Cubic K2Fe21C6 from first principles

The starting structure is that of Ca2Ni21B6 (Fm-3m), with Ni replaced by Fe, Ca replaced by K, and B replaced by C.

Method
VASP relaxed the atoms and the lattice in PBE, with PBE PAW potentials (C, K_sv, Fe_pv), a 520 eV cutoff, Gaussian smearing of 0.1 eV and 4×4×4 k-points along the computed cell's own vectors. The spins are collinear and spin–orbit coupling is left out, so no moment has an orbital part. An atom's moment is the part within a sphere round it, so the atoms' moments needn't add up to the cell's. In a test, such moments on V to Ni lay typically 0.2 to 0.4 μB from measured ordered moments.

Computing times, on virtual CPUs of a shared server
Method | k-points | Work | Runs | Total CPU time
PBE (VASP) | 4×4×4 | 1 cell of 29 atoms, relaxed | 2 | 89 min
A total includes any relaxation, mostly from another method's geometry, and further runs for band edges, spin states, other properties or references, whose cells and meshes can differ.

The PBE formation energy is against the pure elements, each relaxed by the same method, and has no fitted corrections. In a test on known compounds, such values lay typically 0.05 eV per atom from measured enthalpies, and over 0.18 in one case of ten.

Structure
The crystal is cubic (Fm-3m). Its 29-atom cell in JSON:
{"lattice_angstrom": [[0.0, 5.3695, 5.3695], [5.3695, 0.0, 5.3695], [5.3695, 5.3695, 0.0]], "species": ["C", "C", "C", "C", "C", "C", "K", "K", "Fe", "Fe", "Fe", "Fe", "Fe", "Fe", "Fe", "Fe", "Fe", "Fe", "Fe", "Fe", "Fe", "Fe", "Fe", "Fe", "Fe", "Fe", "Fe", "Fe", "Fe"], "fractional": [[0.7252, 0.7252, 0.2748], [0.2748, 0.7252, 0.2748], [0.7252, 0.2748, 0.2748], [0.2748, 0.2748, 0.7252], [0.7252, 0.2748, 0.7252], [0.2748, 0.7252, 0.7252], [0.75, 0.75, 0.75], [0.25, 0.25, 0.25], [0.0, 0.0, 0.3359], [0.6641, 0.0, 0.3359], [0.0, 0.6641, 0.3359], [0.6641, 0.3359, 0.0], [0.0, 0.3359, 0.0], [0.0, 0.3359, 0.6641], [0.3359, 0.6641, 0.0], [0.3359, 0.0, 0.6641], [0.3359, 0.0, 0.0], [0.0, 0.0, 0.6641], [0.0, 0.6641, 0.0], [0.6641, 0.0, 0.0], [0.6107, 0.6107, 0.168], [0.6107, 0.168, 0.6107], [0.168, 0.6107, 0.6107], [0.6107, 0.6107, 0.6107], [0.3893, 0.3893, 0.832], [0.3893, 0.832, 0.3893], [0.832, 0.3893, 0.3893], [0.3893, 0.3893, 0.3893], [0.0, 0.0, 0.0]]}

Spin moments in μB, in the same order of atoms:
PBE: −0.12 −0.12 −0.12 −0.12 −0.12 −0.12 −0.02 −0.02 2.28 2.28 2.28 2.28 2.28 2.28 2.28 2.28 2.28 2.28 2.28 2.28 1.90 1.90 1.90 1.90 1.90 1.90 1.90 1.90 2.49

Results
Net spin moment of the 29-atom cell: PBE gives 43.63 μB
Formation energy: PBE gives 0.416 eV/atom
Volume: PBE gives 10.68 Å³ per atom

In PBE the state given has parallel spins, and no gap or one of under 0.1 eV. Its spins started with sizes of 3 μB on Fe. The crystal was relaxed from a start with parallel spins. No other order was tried, so the true one is left open. The relaxation kept the symmetry of the atoms and their starting spins. Any distortions of under 0.02 Å were then averaged out.

As the formation energy is positive, the crystal is unstable against its elements in this method.